Relaxed structures from a DFT study of In on Sr's site in SrBi2Ta2O9 (Cmc21)

They can include metastable forms and reference structures, such as a clean host or a free molecule. Learned potentials proposed many of the starting structures, and made any amorphous part.

A periodic cell (Bi16InO72Sr7Ta16, net moment 1 μB), relaxed in DD-RSH-CAM:
112
Lattice="0 0 -11.1166 0 11.1055 -5.5583 12.5713 -2.7764 0" pbc="T T T"
O 1.673 8.355 -15.46
O 10.442 8.354 -15.491
O 6.23 8.508 -15.125
O 8.681 4.54 -14.157
O 3.892 7.313 -14.163
O 0.002 6.707 -14.114
Ta 10.512 4.19 -14.028
Ta 2.062 6.967 -14.029
Sr 0.002 9.72 -14.022
Bi 5.026 3.953 -13.416
Bi 7.534 6.729 -13.408
Bi 5.035 9.515 -13.402
O 10.507 2.743 -12.727
O 2.069 5.519 -12.727
O 10.897 5.523 -12.677
O 1.678 8.299 -12.678
O 10.527 8.294 -12.733
O 6.222 2.58 -12.348
O 6.348 5.352 -12.342
O 6.217 8.127 -12.346
O 8.691 1.012 -11.365
O 3.883 3.78 -11.364
O 8.685 6.569 -11.385
O 3.89 9.346 -11.383
Ta 10.517 1.394 -11.26
Ta 2.058 4.171 -11.26
O 0.002 4.426 -11.338
O 0.002 9.942 -11.331
Sr 0.002 6.936 -11.239
Ta 10.512 6.934 -11.228
Ta 2.061 9.711 -11.227
In 0.002 1.437 -10.911
Bi 7.525 -1.192 -10.644
Bi 5.043 1.591 -10.647
Bi 7.544 4.366 -10.628
Bi 5.037 7.14 -10.622
O 10.504 8.366 -9.958
O 2.13 0.026 -9.934
O 10.95 -0.016 -9.934
O 1.623 2.761 -9.932
O 10.508 2.794 -9.934
O 2.071 5.572 -9.935
O 10.895 5.576 -9.894
O 1.681 8.354 -9.894
O 6.343 0.184 -9.572
O 6.228 2.962 -9.572
O 6.354 5.74 -9.565
O 6.229 8.515 -9.562
O 0.001 1.117 -8.657
O 8.676 -0.989 -8.587
O 3.897 1.791 -8.583
O 8.688 4.548 -8.583
O 0.004 6.708 -8.571
O 3.888 7.328 -8.58
Sr 0.001 4.204 -8.458
Ta 10.517 4.181 -8.451
Ta 2.057 6.957 -8.45
Ta 10.48 -1.382 -8.448
Ta 2.093 1.395 -8.448
Sr 0.001 9.751 -8.447
Bi 5.025 9.506 -7.852
Bi 7.532 1.19 -7.847
Bi 5.032 3.969 -7.844
Bi 7.556 6.741 -7.845
O 2.048 -0.036 -7.175
O 10.521 2.735 -7.172
O 2.054 5.511 -7.173
O 10.458 8.246 -7.21
O 10.918 -0.036 -7.134
O 1.653 2.739 -7.133
O 10.923 5.519 -7.106
O 1.651 8.296 -7.106
O 6.35 -0.192 -6.788
O 6.221 2.596 -6.782
O 6.348 5.377 -6.782
O 6.237 8.155 -6.781
O 8.689 1.005 -5.829
O 3.883 3.78 -5.83
O 0.001 4.394 -5.783
O 8.685 6.541 -5.814
O 3.888 9.32 -5.819
Sr 0 1.366 -5.66
Ta 10.516 1.374 -5.677
Ta 2.054 4.15 -5.676
Sr 0.001 6.917 -5.671
Ta 10.51 6.951 -5.687
Ta 2.066 9.727 -5.687
O 0 9.998 -5.731
Bi 7.56 -1.186 -5.053
Bi 5.017 1.586 -5.053
Bi 7.537 4.365 -5.073
Bi 5.03 7.142 -5.075
O 2.07 0.038 -4.401
O 10.899 0.023 -4.351
O 1.674 2.8 -4.351
O 10.513 2.805 -4.387
O 2.059 5.581 -4.388
O 10.899 5.578 -4.343
O 6.353 0.186 -4.001
O 6.22 2.958 -3.999
O 6.338 5.727 -4.003
O 0 1.148 -3.071
O 8.698 -1.003 -3.048
O 3.874 1.77 -3.049
Ta 10.536 -1.377 -2.875
Ta 2.037 1.399 -2.875
Sr 0.001 4.181 -2.901
Bi 7.552 1.179 -2.297
O 2.112 -0.084 -1.653
O 10.884 -0.008 -1.579
O 1.689 2.768 -1.578
O 6.349 -0.183 -1.226
